Relaxed structures: ScAuGe

In ScAuGe, one Au atom in 12 was replaced by In or Pt. All runs used one cell of 36 atoms, in which the atoms and the lattice relaxed.

In substituting for Au in ScAuGe (P63mc), 1 in 12, relaxed in PBE (VASP):
{"group": "P31m", "cell": {"a": 7.622, "c": 13.724}, "sites": [["Au", "1a", 0, 0, 0.8475], ["Au", "2b", "1/3", "2/3", 0.3468], ["Au", "2b", "1/3", "2/3", 0.8492], ["Au", "3c", 0, 0.3307, 0.0988], ["Au", "3c", 0, 0.3369, 0.6036], ["Ge", "1a", 0, 0, 0.1497], ["Ge", "1a", 0, 0, 0.6426], ["Ge", "2b", "1/3", "2/3", 0.1455], ["Ge", "2b", "1/3", "2/3", 0.6484], ["Ge", "3c", 0, 0.3318, 0.8976], ["Ge", "3c", 0, 0.3457, 0.3996], ["In", "1a", 0, 0, 0.3651], ["Sc", "3c", 0, 0.6625, 0.2473], ["Sc", "3c", 0, 0.6633, 0.9998], ["Sc", "3c", 0, 0.6682, 0.7517], ["Sc", "3c", 0, 0.6692, 0.5051]]}

Pt substituting for Au in ScAuGe (P63mc), 1 in 12, relaxed in PBE (VASP):
{"group": "P31m", "cell": {"a": 7.544, "c": 13.826}, "sites": [["Au", "1a", 0, 0, 0.8493], ["Au", "2b", "1/3", "2/3", 0.3517], ["Au", "2b", "1/3", "2/3", 0.8493], ["Au", "3c", 0, 0.3333, 0.0999], ["Au", "3c", 0, 0.3338, 0.5986], ["Ge", "1a", 0, 0, 0.1523], ["Ge", "1a", 0, 0, 0.6491], ["Ge", "2b", "1/3", "2/3", 0.1507], ["Ge", "2b", "1/3", "2/3", 0.649], ["Ge", "3c", 0, 0.3262, 0.3973], ["Ge", "3c", 0, 0.3335, 0.8998], ["Pt", "1a", 0, 0, 0.3446], ["Sc", "3c", 0, 0.6667, 0.75], ["Sc", "3c", 0, 0.6672, 0.0018], ["Sc", "3c", 0, 0.6675, 0.4987], ["Sc", "3c", 0, 0.6698, 0.2535]]}
